Trigonal K2LiSb from first principles

This crystal was derived from K2LiP (R3m) by replacing P by Sb.

Method
The geometry is from r2SCAN (VASP, 520 eV cutoff) under symmetry constraints. Values from the hybrid HSE06 (VASP) follow a separate relaxation.

Computing times, on virtual CPUs of a shared Intel Xeon server
Method | k-points | One run
r2SCAN (VASP) | 7×7×7 | not given
r2SCAN+D3(BJ) (GPAW) | 7×7×7 | 5.1 min on 2 CPUs
HSEsol (VASP) | 3×3×3 | not given
HSE06 (VASP) | 3×3×3 | not given
One run is the wall time to compute the 4-atom cell from scratch, at fixed geometry with those k-points, plus any analysis of its bands, orbitals and charges, which differs between methods. Semilocal runs correct the energies, forces and stresses of HSEsol (VASP) and HSE06 (VASP) for a coarse k-mesh, and a single run's time leaves them out.

Spin-orbit coupling is left out of the gap, though the crystal holds Sb. A mobility here is the drift mobility that phonons alone allow, with no impurities, defects or alloy disorder; a Hall mobility can be 0.6 to 2 times that. It is from the Boltzmann equation at the r2SCAN geometry, with bands fitted to a separate HSE06 run and spin–orbit coupling added. The phonons and couplings are PBEsol's, as the program for them takes no meta-GGA. The phonons are adjusted to match the speeds of sound and zone-centre vibrations of r2SCAN (VASP), and PBEsol's permittivity is lowered by a rule tuned to measured ones. In tests with r2SCAN the mobility was 0.7 to 1.2 times the highest measured one for the purest crystals (Si, Ge, GaAs and InP). Across 33 crystals this ratio was typically 1.3, as it was with PBEsol, and between 0.8 and 5 in four cases out of five. A change of under about 10% can be numerical. The HSE06 k-mesh is coarse, which can put its gap about 0.05 eV off.

Properties
Method | Band gap (eV) | Formation energy (eV/atom) | Volume per atom (Å³) | Electron mobility at 300 K (mean over directions), in cm²/(V s)
r2SCAN | 1.13 | −0.574 | 33.54 | 243
HSE06 | 1.08 | −0.498 | 34.27 | n/a

In r2SCAN the gap is direct; the valence edge is mainly Sb p; the conduction edge is mainly Sb s and K s. In VASP, PBEsol gives a volume per atom of 32.97 Å³ (while in Quantum ESPRESSO it gives 32.20 Å³). All-electron WC in the program FLEUR disagrees on the band gap, giving 0.64 eV. LDA in the program GPAW disagrees on the volume per atom, giving 30.24 Å³. OFR2 in the program VASP has no result, as its relaxation didn't settle in 14 steps.

Stability
At 0 K, r2SCAN finds no imaginary vibration at the zone centre.

Structure
The crystal is trigonal (R3m). Its primitive cell in extended XYZ format, in Å:
4
Lattice="5.2247 0 0 -2.6123 -4.5247 0 0 3.0165 -5.6746" pbc="T T T"
Li 0 -3.016 -1.587
Sb 2.612 -1.508 -1.465
K 2.612 -1.508 -5.319
K 0 0 -3.347